Relaxed structures from a DFT study of Gd on Ge's site in GeSi (F-43m)

They can include metastable forms and reference structures, such as a clean host or a free molecule. Learned potentials proposed many of the starting structures, and made any amorphous part.

A periodic cell (GdGe26Si27, charge -1), relaxed in r2SCAN:
54
Lattice="-8.3202 0 8.3202 0 8.3202 8.3202 -8.3202 8.3202 0" pbc="T T T"
Ge -2.675 0.137 2.684
Ge -5.528 2.826 2.755
Ge -8.258 5.496 2.821
Si -4.134 4.23 4.13
Si -6.91 6.994 4.136
Si -9.646 9.797 4.145
Ge -5.427 0.028 5.43
Ge -2.756 2.827 5.521
Ge -11.071 5.562 5.54
Ge -5.54 5.573 5.537
Ge -8.312 8.354 5.532
Ge -8.321 2.722 5.602
Si -6.915 4.171 6.92
Si -9.693 6.963 6.923
Si -4.136 6.99 6.904
Si -6.902 9.747 6.908
Si -12.471 9.754 6.9
Si -9.638 12.526 6.878
Ge -2.797 5.504 8.243
Ge -13.849 5.618 8.244
Ge -11.052 2.811 8.261
Ge -8.299 5.566 8.306
Ge -11.087 8.359 8.291
Ge -5.524 8.351 8.314
Ge -13.905 11.05 8.324
Ge -8.301 11.118 8.3
Gd -8.728 15.793 8.758
Si -15.412 9.655 9.569
Si -6.891 12.531 9.645
Si -9.705 4.203 9.702
Si -12.495 6.999 9.687
Si -6.914 6.961 9.697
Si -9.688 9.728 9.691
Si -4.143 9.793 9.655
Si -12.493 12.449 9.69
Si -10.579 14.405 10.569
Ge -8.264 2.814 11.048
Ge -13.9 8.42 11.038
Ge -11.075 5.629 11.067
Ge -5.523 5.56 11.073
Ge -8.288 8.356 11.088
Ge -11.085 11.079 11.092
Si -15.248 12.522 12.441
Si -12.354 15.271 12.362
Si -9.694 6.998 12.488
Si -12.478 9.71 12.478
Si -6.901 9.753 12.476
Si -9.689 12.438 12.519
Ge -8.249 5.61 13.828
Ge -13.845 11.145 13.838
Ge -11.039 8.42 13.899
Si -15.165 15.388 15.14
Si -12.454 12.521 15.249
Si -9.573 9.642 15.422

A periodic cell (GdGe26Si27, charge +1), relaxed in r2SCAN:
54
Lattice="-8.3202 0 8.3202 0 8.3202 8.3202 -8.3202 8.3202 0" pbc="T T T"
Ge -2.766 0.379 2.738
Ge -5.585 2.914 2.744
Ge -8.371 5.529 2.918
Si -4.16 4.259 4.142
Si -6.933 7 4.166
Si -9.639 9.865 4.222
Ge -5.289 0.073 5.276
Ge -2.761 2.916 5.567
Ge -11.036 5.489 5.572
Ge -5.574 5.573 5.555
Ge -8.334 8.355 5.554
Si -6.93 4.137 6.919
Si -9.695 6.944 6.931
Si -4.183 6.999 6.916
Si -12.423 9.739 6.885
Si -6.947 9.762 6.925
Si -9.672 12.603 6.984
Ge -5.652 2.624 8.272
Ge -11.028 2.779 8.262
Ge -8.315 5.531 8.299
Ge -13.838 5.614 8.279
Ge -11.081 8.34 8.299
Ge -5.575 8.356 8.311
Ge -8.336 11.133 8.322
Ge -2.939 5.521 8.358
Gd -8.516 15.542 8.468
Si -15.458 9.533 9.545
Si -4.246 9.866 9.616
Si -9.716 4.186 9.701
Si -6.944 6.942 9.678
Si -12.488 7.002 9.708
Si -9.712 9.732 9.7
Si -12.594 12.318 9.664
Si -6.998 12.604 9.659
Si -10.435 14.872 10.421
Ge -8.279 2.774 11.007
Ge -5.583 5.487 11.016
Ge -13.921 8.398 11.047
Ge -11.082 5.609 11.068
Ge -8.309 8.339 11.066
Ge -11.115 11.071 11.106
Si -12.257 15.091 12.241
Si -6.9 9.739 12.413
Si -9.72 7.003 12.473
Si -12.494 9.685 12.481
Si -15.26 12.466 12.453
Si -9.676 12.33 12.577
Ge -8.29 5.61 13.82
Ge -13.866 11.106 13.844
Ge -11.062 8.398 13.907
Ge -8.287 10.955 13.955
Si -14.909 15.288 14.894
Si -12.481 12.469 15.241
Si -9.565 9.549 15.437

A periodic cell (GdGe26Si27, atomic moments summing to 0.5 μB), relaxed in r2SCAN:
54
Lattice="-8.3202 0 8.3202 0 8.3202 8.3202 -8.3202 8.3202 0" pbc="T T T"
Ge -2.691 0.267 2.674
Ge -5.558 2.857 2.751
Ge -8.318 5.494 2.88
Si -4.152 4.239 4.133
Si -6.927 6.994 4.151
Si -9.639 9.834 4.172
Ge -5.342 0.027 5.33
Ge -2.765 2.858 5.535
Ge -11.056 5.524 5.55
Ge -5.565 5.566 5.543
Ge -8.329 8.355 5.538
Si -6.932 4.148 6.917
Si -9.699 6.954 6.923
Si -4.17 6.991 6.907
Si -12.459 9.735 6.882
Si -6.93 9.753 6.913
Si -9.668 12.552 6.927
Ge -5.638 2.657 8.288
Ge -11.049 2.805 8.255
Ge -8.312 5.549 8.298
Ge -2.889 5.49 8.293
Ge -13.854 5.61 8.271
Ge -11.092 8.348 8.292
Ge -5.557 8.353 8.309
Ge -8.327 11.12 8.309
Gd -8.616 15.65 8.596
Si -15.449 9.585 9.565
Si -4.194 9.831 9.626
Si -9.713 4.195 9.698
Si -12.498 6.999 9.698
Si -6.936 6.952 9.685
Si -9.71 9.73 9.695
Si -12.575 12.366 9.663
Si -6.951 12.554 9.657
Si -10.505 14.643 10.482
Ge -8.268 2.804 11.028
Ge -5.556 5.525 11.04
Ge -13.915 8.408 11.044
Ge -11.085 5.615 11.065
Ge -8.306 8.347 11.076
Ge -11.108 11.088 11.095
Si -12.272 15.175 12.261
Si -6.899 9.733 12.449
Si -15.256 12.503 12.449
Si -9.718 7 12.477
Si -12.492 9.706 12.476
Si -9.678 12.367 12.566
Ge -8.288 5.608 13.825
Ge -13.863 11.129 13.842
Ge -11.062 8.407 13.899
Ge -8.305 10.978 13.947
Si -15.028 15.327 15.001
Si -12.475 12.501 15.241
Si -9.586 9.588 15.436

A periodic cell (GdGe26Si27, atomic moments summing to 0.5 μB), relaxed in r2SCAN:
54
Lattice="-8.3202 0 8.3202 0 8.3202 8.3202 -8.3202 8.3202 0" pbc="T T T"
Ge -2.696 0.273 2.697
Ge -5.567 2.866 2.758
Ge -8.325 5.489 2.894
Si -4.161 4.239 4.145
Si -6.932 7.001 4.159
Si -9.643 9.846 4.19
Ge -5.35 0.042 5.354
Ge -8.336 8.358 5.548
Ge -8.291 2.659 5.643
Ge -2.768 2.871 5.553
Ge -11.058 5.535 5.559
Ge -5.573 5.569 5.552
Si -6.931 4.157 6.944
Si -9.706 6.962 6.935
Si -4.172 7 6.904
Si -12.463 9.748 6.901
Si -6.931 9.754 6.918
Si -9.66 12.561 6.935
Ge -11.048 2.796 8.27
Ge -2.871 5.518 8.285
Ge -13.858 5.608 8.283
Ge -8.316 5.566 8.312
Ge -11.101 8.353 8.302
Ge -5.555 8.356 8.315
Ge -13.939 11.004 8.321
Ge -8.333 11.115 8.313
Gd -8.573 15.658 8.64
Si -15.428 9.61 9.592
Si -4.202 9.831 9.643
Si -9.712 4.199 9.705
Si -12.504 7.003 9.707
Si -6.933 6.962 9.697
Si -9.716 9.731 9.704
Si -12.548 12.406 9.683
Si -6.965 12.552 9.662
Si -10.497 14.663 10.473
Ge -8.266 2.811 11.043
Ge -11.092 5.612 11.074
Ge -5.544 5.551 11.056
Ge -13.915 8.417 11.057
Ge -8.31 8.351 11.082
Ge -11.1 11.099 11.107
Si -12.276 15.206 12.287
Si -9.72 7.003 12.482
Si -12.491 9.719 12.482
Si -6.901 9.733 12.454
Si -15.255 12.519 12.452
Si -9.676 12.366 12.594
Ge -8.286 5.616 13.835
Ge -13.868 11.138 13.85
Ge -11.061 8.419 13.903
Si -15.027 15.328 15.01
Si -12.469 12.503 15.252
Si -9.581 9.585 15.444

A periodic cell (GdGe26Si27, atomic moments summing to 0.5 μB), relaxed in r2SCAN:
54
Lattice="-8.3202 0 8.3202 0 8.3202 8.3202 -8.3202 8.3202 0" pbc="T T T"
Ge -5.564 2.861 2.794
Ge -2.866 0.175 2.878
Ge -8.324 5.553 2.89
Si -4.177 4.255 4.182
Si -6.932 7.022 4.184
Si -9.692 9.808 4.198
Ge -5.521 0.196 5.526
Ge -8.374 2.762 5.639
Ge -2.788 2.864 5.569
Ge -11.104 5.584 5.578
Ge -5.581 5.601 5.583
Ge -8.344 8.373 5.575
Si -4.182 7.018 6.938
Si -6.94 9.76 6.949
Si -6.952 4.186 6.958
Si -9.718 6.977 6.96
Si -12.478 9.817 6.991
Si -9.709 12.551 6.978
Ge -11.032 2.753 8.314
Ge -2.884 5.549 8.329
Ge -8.333 5.579 8.343
Ge -11.104 8.374 8.333
Ge -8.335 11.131 8.343
Gd -8.286 15.659 8.294
Ge -5.633 2.759 8.38
Ge -13.787 5.54 8.369
Ge -5.566 8.371 8.354
Si -15.417 9.6 9.571
Si -9.717 4.189 9.726
Si -12.492 7.021 9.748
Si -6.949 6.974 9.729
Si -9.731 9.764 9.739
Si -4.189 9.806 9.701
Si -12.556 12.468 9.728
Si -6.972 12.553 9.717
Si -10.169 14.992 10.17
Ge -8.306 2.748 11.039
Ge -11.093 5.599 11.099
Ge -5.566 5.582 11.118
Ge -13.914 8.432 11.083
Ge -8.327 8.372 11.109
Ge -11.119 11.139 11.13
Si -15.275 12.458 12.439
Si -9.74 7.02 12.498
Si -12.495 9.736 12.504
Si -6.987 9.815 12.485
Si -12.515 15.305 12.527
Si -9.718 12.473 12.561
Ge -8.359 5.538 13.793
Ge -11.077 8.426 13.923
Ge -13.871 11.135 13.879
Si -14.725 14.875 14.726
Si -12.433 12.459 15.283
Si -9.57 9.604 15.426

A periodic cell (GdGe26Si27, charge -1), relaxed in r2SCAN:
54
Lattice="-8.3202 0 8.3202 0 8.3202 8.3202 -8.3202 8.3202 0" pbc="T T T"
Ge -5.465 5.496 0.037
Ge -5.545 2.845 2.793
Ge -8.378 5.636 2.781
Ge -11.17 8.368 2.9
Si -6.94 7.023 4.134
Si -4.173 4.254 4.185
Si -9.713 9.79 4.168
Ge -0.081 5.562 5.543
Ge -8.332 8.383 5.548
Ge -5.601 0.16 5.64
Ge -8.362 2.821 5.595
Ge -2.778 2.854 5.566
Ge -11.078 5.569 5.571
Ge -5.565 5.651 5.557
Si -6.925 4.224 6.931
Si -9.698 6.983 6.942
Si -4.147 7.02 6.941
Si -6.932 9.751 6.947
Si -12.472 9.824 6.996
Si -9.751 12.558 7.006
Ge -10.988 2.717 8.343
Ge -8.315 5.591 8.338
Ge -11.089 8.373 8.325
Ge -8.327 11.14 8.332
Ge -5.567 2.848 8.374
Ge -2.804 5.637 8.39
Ge -5.536 8.383 8.352
Si -15.36 9.723 9.571
Si -9.691 4.197 9.734
Si -12.492 7.013 9.72
Si -6.925 6.986 9.725
Si -9.716 9.769 9.734
Si -4.142 9.766 9.749
Si -6.97 12.546 9.738
Si -12.502 12.55 9.716
Si -9.803 15.409 9.778
Ge -11.09 5.598 11.096
Ge -5.544 5.595 11.116
Ge -13.906 8.447 11.054
Ge -8.31 8.376 11.114
Ge -16.597 11.111 11.091
Ge -11.106 11.165 11.112
Si -9.731 7.023 12.5
Si -12.466 9.733 12.481
Si -6.965 9.813 12.499
Si -15.232 12.521 12.512
Si -9.688 12.532 12.501
Si -12.564 15.291 12.606
Ge -11.053 8.444 13.924
Ge -13.841 11.104 13.882
Si -14.394 14.434 14.367
Si -12.384 12.422 15.289
Si -9.502 9.625 15.405
Gd -16.116 15.827 16.292

A periodic cell (GdGe63Si64, charge -1), relaxed in r2SCAN:
128
Lattice="-11.0936 0 11.0936 0 11.0936 11.0936 -11.0936 11.0936 0" pbc="T T T"
Ge -2.742 0.104 2.744
Ge -5.547 2.772 2.775
Ge -8.317 5.549 2.767
Ge -11.045 8.264 2.831
Si -4.157 4.162 4.157
Si -6.93 6.934 4.156
Si -9.677 9.724 4.164
Si -12.441 12.523 4.161
Ge -2.774 2.772 5.548
Ge -5.547 5.545 5.547
Ge -13.854 8.32 5.549
Ge -11.098 11.086 5.544
Ge -5.549 11.081 5.549
Ge -8.321 8.309 5.552
Si -6.931 4.156 6.933
Si -9.705 6.91 6.934
Si -4.156 6.935 6.929
Si -12.476 9.699 6.944
Si -6.936 9.697 6.937
Si -15.26 12.471 6.922
Si -9.704 12.475 6.926
Si -12.478 15.254 6.928
Ge -8.241 0.015 8.24
Ge -8.324 5.53 8.326
Ge -2.767 5.55 8.317
Ge -11.086 8.307 8.319
Ge -5.551 8.309 8.322
Ge -13.869 11.094 8.315
Ge -8.32 11.091 8.321
Ge -16.63 13.867 8.316
Ge -11.093 13.863 8.316
Si -9.708 4.13 9.707
Si -12.474 6.92 9.705
Si -6.932 6.911 9.706
Si -15.252 9.701 9.702
Si -9.703 9.697 9.704
Si -4.165 9.727 9.675
Si -18.023 12.485 9.7
Si -12.479 12.474 9.704
Si -6.925 12.475 9.705
Si -9.699 15.25 9.699
Si -15.253 15.256 9.703
Si -12.442 18.032 9.679
Ge -2.82 8.278 11.037
Ge -16.634 5.544 11.09
Ge -11.09 5.529 11.092
Ge -13.864 8.313 11.088
Ge -8.318 8.307 11.087
Ge -16.642 11.089 11.086
Ge -11.09 11.086 11.091
Ge -5.543 11.088 11.1
Ge -19.464 13.804 11.108
Ge -13.869 13.863 11.086
Ge -8.315 13.863 11.093
Ge -16.67 16.599 11.1
Ge -11.091 16.631 11.091
Gd -11.507 21.382 11.554
Si -20.898 12.399 12.434
Si -4.159 12.522 12.444
Si -9.681 18.032 12.444
Si -12.481 4.146 12.481
Si -15.254 6.934 12.48
Si -9.703 6.92 12.475
Si -18.039 9.71 12.474
Si -12.476 9.697 12.478
Si -6.943 9.7 12.475
Si -15.253 12.473 12.476
Si -9.701 12.473 12.479
Si -18.059 15.201 12.463
Si -12.477 15.236 12.479
Si -6.928 15.252 12.479
Si -15.271 17.995 12.475
Si -13.357 19.959 13.353
Ge -13.862 5.545 13.86
Ge -16.645 8.326 13.858
Ge -11.086 8.312 13.864
Ge -5.548 8.323 13.854
Ge -19.417 11.129 13.851
Ge -13.863 11.089 13.863
Ge -8.313 11.094 13.87
Ge -22.138 13.879 13.856
Ge -16.646 13.856 13.864
Ge -11.084 13.861 13.869
Ge -19.401 16.628 13.857
Ge -13.861 16.621 13.865
Si -15.248 15.235 15.249
Si -18.018 18.02 15.24
Si -15.194 20.8 15.195
Si -12.481 6.933 15.252
Si -15.252 9.702 15.251
Si -9.7 9.7 15.251
Si -18.019 12.466 15.258
Si -12.474 12.472 15.254
Si -6.921 12.472 15.262
Si -20.794 15.265 15.253
Si -9.702 15.254 15.255
Si -12.472 17.982 15.287
Ge -11.089 5.546 16.634
Ge -13.859 8.326 16.643
Ge -11.084 11.088 16.642
Ge -19.41 13.865 16.632
Ge -13.863 13.855 16.646
Ge -8.316 13.867 16.632
Ge -16.631 16.633 16.633
Ge -19.401 19.403 16.632
Ge -16.606 22.162 16.607
Ge -11.098 16.587 16.682
Si -12.474 9.709 18.037
Si -15.257 12.466 18.018
Si -9.702 12.485 18.025
Si -18.02 15.243 18.022
Si -20.795 18.015 18.011
Si -15.238 18.019 18.022
Si -17.983 20.791 17.985
Si -12.463 15.191 18.071
Ge -13.851 11.127 19.415
Ge -16.63 13.865 19.411
Ge -19.404 16.638 19.405
Ge -13.855 16.626 19.405
Ge -22.127 19.434 19.4
Ge -16.632 19.402 19.404
Ge -11.111 13.79 19.478
Si -20.718 20.884 20.709
Si -15.25 15.262 20.797
Si -18.014 18.016 20.798
Si -12.432 12.372 20.913
Ge -13.851 13.872 22.139
Ge -19.406 19.439 22.126

A periodic cell (GdGe63Si64, charge +1), relaxed in r2SCAN:
128
Lattice="-11.0936 0 11.0936 0 11.0936 11.0936 -11.0936 11.0936 0" pbc="T T T"
Ge -5.522 5.514 0.014
Ge -5.58 2.796 2.791
Ge -2.776 5.534 2.776
Ge -8.331 5.585 2.777
Ge -5.548 8.316 2.777
Ge -2.905 0.149 2.906
Ge -11.106 8.283 2.867
Si -4.17 4.167 4.17
Si -6.941 6.951 4.176
Si -9.703 9.732 4.188
Si -12.463 12.527 4.207
Ge -8.322 2.799 5.537
Ge -0.012 5.517 5.521
Ge -2.78 8.317 5.549
Ge -5.556 0.011 5.554
Ge -2.791 2.796 5.58
Ge -11.1 5.505 5.593
Ge -5.555 5.554 5.556
Ge -13.876 8.318 5.573
Ge -8.337 8.318 5.569
Ge -11.113 11.092 5.572
Ge -5.555 11.078 5.555
Ge -8.329 13.855 5.551
Si -6.942 4.172 6.942
Si -4.177 6.952 6.942
Si -6.951 9.71 6.95
Si -15.26 12.477 6.947
Si -9.717 12.481 6.947
Si -9.719 6.921 6.951
Si -12.487 9.699 6.957
Si -12.484 15.271 6.955
Ge -8.196 0.143 8.198
Ge -5.535 2.799 8.321
Ge -8.339 5.533 8.339
Ge -2.777 5.584 8.329
Ge -16.633 8.315 8.33
Ge -11.104 8.307 8.337
Ge -5.57 8.319 8.338
Ge -13.876 11.091 8.331
Ge -8.338 11.094 8.337
Ge -11.113 13.861 8.332
Ge -5.551 13.855 8.329
Ge -8.326 16.618 8.326
Si -9.72 4.131 9.72
Si -12.486 6.915 9.721
Si -6.951 6.92 9.719
Si -15.251 9.699 9.719
Si -9.718 9.698 9.718
Si -4.187 9.731 9.702
Si -18 12.526 9.738
Si -12.49 12.472 9.721
Si -6.947 12.481 9.717
Si -9.712 15.235 9.711
Si -15.249 15.274 9.714
Si -12.461 18.042 9.74
Ge -11.104 5.524 11.105
Ge -19.345 8.291 11.096
Ge -13.869 8.308 11.102
Ge -8.336 8.309 11.102
Ge -2.865 8.284 11.106
Ge -16.637 11.092 11.093
Ge -11.102 11.085 11.103
Ge -5.573 11.091 11.111
Ge -19.473 13.816 11.129
Ge -13.879 13.867 11.094
Ge -8.333 13.861 11.113
Ge -16.685 16.6 11.101
Ge -11.103 16.617 11.101
Gd -11.117 21.214 11.125
Si -20.901 12.343 12.403
Si -12.49 4.131 12.488
Si -15.254 6.925 12.489
Si -9.719 6.916 12.483
Si -18.021 9.731 12.504
Si -12.487 9.697 12.489
Si -6.956 9.699 12.488
Si -15.26 12.479 12.488
Si -9.721 12.472 12.492
Si -4.209 12.524 12.465
Si -18.067 15.213 12.49
Si -12.493 15.237 12.492
Si -6.957 15.269 12.486
Si -15.314 17.967 12.513
Si -9.742 18.042 12.46
Si -12.964 20.522 12.965
Ge -22.169 13.821 13.828
Ge -11.1 8.307 13.869
Ge -5.573 8.317 13.877
Ge -19.431 11.124 13.87
Ge -13.87 11.091 13.868
Ge -8.331 11.09 13.876
Ge -16.656 13.855 13.876
Ge -11.095 13.866 13.88
Ge -19.432 16.622 13.872
Ge -13.882 16.613 13.882
Si -20.812 15.214 15.238
Si -9.714 15.273 15.248
Si -12.49 6.928 15.255
Si -15.256 9.706 15.255
Si -9.719 9.7 15.252
Si -18.027 12.466 15.272
Si -12.489 12.478 15.259
Si -6.949 12.478 15.26
Si -15.271 15.233 15.271
Si -18.041 18.004 15.258
Si -12.512 17.965 15.316
Si -15.296 20.78 15.296
Ge -8.33 8.315 16.633
Ge -11.095 11.092 16.638
Ge -13.876 13.855 16.656
Ge -16.651 16.632 16.652
Si -12.505 9.73 18.022
Si -15.272 12.466 18.027
Si -9.737 12.523 18.001
Si -18.031 15.234 18.031
Si -20.788 17.972 17.99
Si -15.257 18.006 18.041
Si -17.998 20.776 17.998
Si -12.489 15.211 18.069
Ge -11.096 8.294 19.347
Ge -13.87 11.124 19.43
Ge -13.873 16.621 19.432
Ge -11.129 13.813 19.475
Si -20.368 20.567 20.369
Si -15.237 15.213 20.813
Si -17.99 17.971 20.789
Si -12.403 12.338 20.902
Ge -13.828 13.817 22.17

A periodic cell (GdGe63Si64, charge -1), relaxed in r2SCAN:
128
Lattice="-11.0936 0 11.0936 0 11.0936 11.0936 -11.0936 11.0936 0" pbc="T T T"
Ge -8.257 8.249 0.039
Ge -2.841 0.005 2.845
Ge -5.553 2.773 2.782
Ge -2.765 5.536 2.775
Ge -8.322 5.557 2.773
Ge -5.547 8.312 2.767
Si -9.712 9.722 4.139
Si -4.16 4.162 4.167
Si -6.939 6.944 4.165
Si -12.486 12.487 4.163
Ge -8.319 2.779 5.544
Ge -8.332 8.334 5.541
Ge -2.771 8.312 5.544
Ge -11.098 11.091 5.545
Ge -8.321 13.856 5.543
Ge -11.077 16.615 5.544
Ge -11.098 5.541 5.554
Ge -5.548 5.551 5.55
Ge -13.866 13.87 5.561
Si -6.937 4.168 6.938
Si -9.708 6.939 6.932
Si -4.165 6.944 6.939
Si -12.483 9.708 6.936
Si -6.935 9.711 6.932
Si -15.261 12.48 6.932
Si -9.711 12.48 6.935
Si -12.481 15.264 6.939
Ge -5.542 2.782 8.322
Ge -8.325 5.552 8.326
Ge -2.775 5.56 8.329
Ge -16.633 8.31 8.328
Ge -11.098 8.317 8.323
Ge -5.547 8.332 8.329
Ge -0.075 8.294 8.3
Ge -13.871 11.094 8.323
Ge -8.322 11.094 8.324
Ge -11.1 13.863 8.323
Ge -5.539 13.855 8.325
Ge -8.316 16.613 8.326
Ge -8.349 0.112 8.361
Si -9.704 4.151 9.704
Si -12.478 6.926 9.713
Si -6.932 6.938 9.711
Si -15.249 9.703 9.71
Si -9.707 9.704 9.709
Si -4.147 9.719 9.709
Si -12.484 12.48 9.712
Si -6.931 12.477 9.714
Si -9.708 15.242 9.712
Si -15.252 15.262 9.713
Si -18.015 12.533 9.75
Si -12.515 18.038 9.761
Ge -11.091 5.533 11.097
Ge -13.865 8.313 11.099
Ge -8.322 8.317 11.101
Ge -16.638 11.092 11.093
Ge -11.093 11.09 11.098
Ge -5.543 11.089 11.104
Ge -2.703 13.787 11.084
Ge -19.416 13.887 11.141
Ge -13.87 13.865 11.098
Ge -8.32 13.861 11.102
Ge -16.644 16.639 11.104
Ge -11.097 16.631 11.098
Ge -5.499 16.578 11.096
Ge -13.898 19.427 11.155
Si -20.865 12.442 12.376
Si -12.477 4.139 12.481
Si -15.249 6.92 12.481
Si -9.711 6.929 12.485
Si -18.033 9.734 12.499
Si -12.48 9.705 12.486
Si -6.937 9.708 12.488
Si -15.257 12.482 12.487
Si -9.708 12.48 12.489
Si -4.159 12.485 12.49
Si -18.026 15.27 12.491
Si -12.486 15.253 12.489
Si -6.933 15.253 12.488
Si -15.278 18.018 12.495
Si -9.748 18.038 12.502
Si -12.571 20.872 12.541
Ge -19.44 11.151 13.85
Ge -22.174 13.824 13.834
Ge -11.096 8.314 13.874
Ge -13.867 11.091 13.871
Ge -8.32 11.094 13.878
Ge -16.645 13.867 13.874
Ge -11.096 13.864 13.873
Ge -19.423 16.633 13.879
Ge -13.874 16.638 13.876
Ge -16.656 19.406 13.881
Ge -11.156 19.438 13.876
Si -20.814 15.221 15.236
Si -12.472 6.92 15.262
Si -15.255 9.703 15.252
Si -9.705 9.704 15.257
Si -18.024 12.471 15.257
Si -12.483 12.481 15.263
Si -6.928 12.476 15.268
Si -15.254 15.249 15.263
Si -9.708 15.261 15.253
Si -18.042 18.025 15.261
Si -12.483 18.017 15.269
Si -15.294 20.792 15.297
Ge -16.636 11.094 16.642
Ge -11.09 11.091 16.645
Ge -16.643 16.638 16.646
Ge -19.416 19.413 16.647
Ge -13.868 13.865 16.654
Ge -13.87 19.404 16.651
Ge -16.668 22.169 16.679
Si -12.513 9.738 18.028
Si -15.252 12.469 18.033
Si -9.741 12.527 18.023
Si -18.024 15.237 18.027
Si -12.477 15.257 18.037
Si -20.796 18.023 18.041
Si -15.248 18.02 18.039
Si -18.083 20.806 18.094
Ge -13.848 11.146 19.446
Ge -11.138 13.862 19.437
Ge -13.868 16.625 19.426
Si -19.94 19.964 19.917
Si -15.201 15.19 20.819
Si -17.978 17.968 20.807
Si -12.333 12.364 20.89
Gd -21.677 21.378 21.817

A periodic cell (GdGe26Si27, charge -1), relaxed in r2SCAN:
54
Lattice="-8.3202 0 8.3202 0 8.3202 8.3202 -8.3202 8.3202 0" pbc="T T T"
Gd -8.027 8.717 0.982
Ge -2.772 5.555 2.782
Ge -5.477 8.259 2.829
Ge -0.092 2.837 2.891
Si -4.2 4.151 4.111
Si -6.997 6.901 4.1
Si -9.792 9.653 4.135
Ge -2.829 2.753 5.513
Ge -5.584 5.54 5.497
Ge -8.357 8.297 5.518
Ge -2.704 8.333 5.636
Ge -5.562 11.066 5.555
Ge -8.299 13.954 5.677
Si -6.994 4.149 6.855
Si -9.745 6.903 6.9
Si -4.173 6.906 6.898
Si -12.517 9.657 6.861
Si -6.967 9.687 6.92
Si -9.751 12.479 6.894
Ge -5.704 2.632 8.174
Ge -2.956 5.352 8.277
Ge -8.346 5.517 8.296
Ge -11.12 8.307 8.289
Ge -5.572 8.28 8.289
Ge -8.363 11.081 8.283
Si -9.914 15.114 9.523
Si -6.969 12.496 9.648
Si -9.749 4.15 9.693
Si -12.487 6.903 9.682
Si -6.966 6.915 9.691
Si -9.724 9.688 9.684
Si -4.188 9.707 9.654
Si -12.676 12.293 9.689
Si -14.449 10.559 10.552
Ge -2.822 8.257 11.01
Ge -5.592 11.087 11.032
Ge -8.422 13.867 10.988
Ge -5.601 5.502 11.075
Ge -8.348 8.296 11.086
Ge -11.128 11.049 11.064
Si -9.741 12.469 12.427
Si -12.533 15.237 12.436
Si -9.707 6.929 12.525
Si -12.443 9.671 12.544
Si -6.959 9.715 12.451
Si -15.295 12.524 12.567
Ge -5.604 8.273 13.832
Ge -8.4 11.064 13.821
Ge -11.137 13.843 13.816
Si -12.488 12.468 15.254
Si -9.543 9.63 15.361
Si -15.314 15.45 15.405
Ge -11.08 11.047 16.58
Ge -13.898 13.88 16.575

A periodic cell (GdGe26Si27, charge +1), relaxed in r2SCAN:
54
Lattice="-8.3202 0 8.3202 0 8.3202 8.3202 -8.3202 8.3202 0" pbc="T T T"
Gd -8.683 8.232 1.066
Si -4.14 4.172 4.046
Si -6.969 6.979 4.035
Si -9.65 9.649 4.027
Ge -2.752 2.745 5.389
Ge -5.567 5.552 5.397
Ge -8.321 8.303 5.498
Ge -8.268 2.71 5.624
Ge -13.982 8.349 5.736
Si -4.25 7.024 6.767
Si -9.622 12.433 6.756
Si -6.885 4.218 6.889
Si -9.694 6.932 6.909
Si -6.949 9.715 6.881
Si -12.399 9.758 6.892
Ge -2.691 5.659 7.905
Ge -5.268 3.04 8.238
Ge -8.293 5.551 8.293
Ge -11.067 8.331 8.292
Ge -5.58 8.318 8.276
Ge -8.341 11.082 8.278
Si -9.702 4.153 9.645
Si -12.47 6.928 9.641
Si -4.175 9.708 9.634
Si -14.932 9.994 9.598
Si -6.919 12.457 9.633
Si -6.933 6.945 9.697
Si -9.688 9.7 9.698
Si -12.257 12.704 9.87
Si -10.478 14.464 10.111
Ge -8.246 2.801 11.012
Ge -11.055 5.57 11.028
Ge -13.829 8.359 11.004
Ge -5.558 5.607 11.147
Ge -2.964 8.249 11.149
Ge -8.298 8.326 11.1
Ge -11.04 11.061 11.138
Ge -5.556 11.068 11.056
Ge -8.338 13.745 11.075
Si -9.696 6.936 12.465
Si -12.495 9.709 12.475
Si -6.905 9.702 12.502
Si -15.243 12.501 12.486
Si -9.664 12.41 12.584
Si -12.606 15.277 12.675
Ge -11.024 8.382 13.848
Ge -8.235 5.631 13.863
Ge -13.861 11.101 13.851
Ge -11.099 13.837 13.89
Si -12.477 12.46 15.273
Si -9.546 9.576 15.354
Si -15.445 15.389 15.5
Ge -11.045 11.038 16.573
Ge -13.891 13.883 16.577
